Relaxed structures: CdTiO3

In CdTiO3 at 6 GPa, every Ti atom was replaced by Zr, Sn or Hf. Each began in the structure of CdTiO3, and the atoms and the lattice relaxed at 6 GPa within its symmetry.

CdTiO3 (R-3), at 6 GPa, relaxed in PBEsol (Quantum ESPRESSO):
{"group": "R-3", "cell": {"a": 5.188, "c": 14.521}, "sites": [["Cd", "6c", 0, 0, 0.3646], ["O", "18f", 0.0128, 0.3908, 0.4249], ["Ti", "6c", 0, 0, 0.1496]]}

CdTiO3 (R-3), at 6 GPa, relaxed in LDA (GPAW):
{"group": "R-3", "cell": {"a": 5.151, "c": 14.333}, "sites": [["Cd", "6c", 0, 0, 0.3646], ["O", "18f", 0.0137, 0.3899, 0.4244], ["Ti", "6c", 0, 0, 0.1493]]}

CdZrO3 (R-3), at 6 GPa, relaxed in r2SCAN (VASP):
{"group": "R-3", "cell": {"a": 5.524, "c": 14.608}, "sites": [["Cd", "6c", 0, 0, 0.365], ["O", "18f", 0.0233, 0.6387, 0.4221], ["Zr", "6c", 0, 0, 0.1473]]}

CdZrO3 (R-3), at 6 GPa, relaxed in PBEsol (Quantum ESPRESSO):
{"group": "R-3", "cell": {"a": 5.494, "c": 14.449}, "sites": [["Cd", "6c", 0, 0, 0.3656], ["O", "18f", 0.0241, 0.3841, 0.4218], ["Zr", "6c", 0, 0, 0.147]]}

CdZrO3 (R-3), at 6 GPa, relaxed in LDA (GPAW):
{"group": "R-3", "cell": {"a": 5.437, "c": 14.236}, "sites": [["Cd", "6c", 0, 0, 0.366], ["O", "18f", 0.0242, 0.6403, 0.4216], ["Zr", "6c", 0, 0, 0.1464]]}

CdSnO3 (R-3), at 6 GPa, relaxed in r2SCAN (VASP):
{"group": "R-3", "cell": {"a": 5.448, "c": 14.735}, "sites": [["Cd", "6c", 0, 0, 0.3668], ["O", "18f", 0.0208, 0.6348, 0.4224], ["Sn", "6c", 0, 0, 0.1534]]}

CdSnO3 (R-3), at 6 GPa, relaxed in PBEsol (Quantum ESPRESSO):
{"group": "R-3", "cell": {"a": 5.449, "c": 14.585}, "sites": [["Cd", "6c", 0, 0, 0.3679], ["O", "18f", 0.0223, 0.3856, 0.4213], ["Sn", "6c", 0, 0, 0.1526]]}

CdSnO3 (R-3), at 6 GPa, relaxed in LDA (GPAW):
{"group": "R-3", "cell": {"a": 5.383, "c": 14.375}, "sites": [["Cd", "6c", 0, 0, 0.3682], ["O", "18f", 0.0223, 0.6364, 0.4213], ["Sn", "6c", 0, 0, 0.1524]]}

CdHfO3 (R-3), at 6 GPa, relaxed in PBEsol (Quantum ESPRESSO):
{"group": "R-3", "cell": {"a": 5.451, "c": 14.496}, "sites": [["Cd", "6c", 0, 0, 0.3659], ["Hf", "6c", 0, 0, 0.1493], ["O", "18f", 0.0222, 0.6369, 0.4223]]}

CdHfO3 (R-3), at 6 GPa, relaxed in LDA (GPAW):
{"group": "R-3", "cell": {"a": 5.42, "c": 14.304}, "sites": [["Cd", "6c", 0, 0, 0.3662], ["Hf", "6c", 0, 0, 0.1489], ["O", "18f", 0.0235, 0.6392, 0.4216]]}
